Computed properties of La2CdZnSbPO2 (I212121)

This crystal was modelled from La2CdZnAs2O2 (P-4m2) by replacing As by Sb, then replacing 50% of the Sb by P in an ordered pattern.

How was it computed?
PBEsol: plane-wave DFT (VASP), gave the structure
HSE06: hybrid DFT (VASP), at the PBEsol geometry
MACE-MPA-0: machine-learned potential, relaxed for itself

Computing times, on virtual CPUs of a shared Intel Xeon server
Method | k-points | One run
PBEsol (VASP) | 5×5×5 | 3.5 min on 8 CPUs
r2SCAN (VASP) | 5×5×5 | 5.7 min on 16 CPUs
HSE06 (VASP) | 3×3×3 | 12 min on 16 CPUs
HSE12s (VASP) | 3×3×3 | 14 min on 16 CPUs
MACE-MPA-0 | n/a | under 1 s on 1 CPU
One run is the wall time to compute the 16-atom cell from scratch, at fixed geometry with those k-points, plus any analysis of its bands, orbitals and charges, which differs between methods.

Spin-orbit coupling is left out of the properties listed below, though the crystal holds Sb. The formation energy's elemental references include orthorhombic P.

Where are the atoms?
The crystal is orthorhombic, I212121 (No. 24), with a = 5.889 Å, b = 5.913 Å, c = 18.395 Å. Its sites are O 4a (0.249, 0, 1/4), 4a (0.751, 0, 1/4); Zn 4b (1/4, 0.016, 0); P 4c (0, 1/4, 0.0882); Sb 4c (0, 1/4, 0.5961); Cd 4b (1/4, 0.487, 0); La 4c (0, 1/4, 0.3133), 4c (0, 1/4, 0.8123). La has 4 O at 2.38 to 2.39 Å.

What is known of its stability?
At 0 K, MACE-MPA-0 finds no imaginary vibration in a supercell of 64 atoms. Its PBEsol energy of mixing from La2CdZnSb2O2 and La2CdZnP2O2 in the P-4m2 structure is +20 meV/atom.

What does the calculation predict?
Band gap (eV): PBEsol gives 0.60, HSE06 gives 1.40
Formation energy (eV/atom): PBEsol gives −1.799, MACE-MPA-0 gives −1.838
Volume per atom (Å³): PBEsol gives 20.01, MACE-MPA-0 gives 20.77
Bulk modulus (GPa): MACE-MPA-0 gives 72

In PBEsol the gap is direct in this ordered cell; the valence edge is mainly P p and Sb p; the conduction edge is mainly Zn s and Cd s.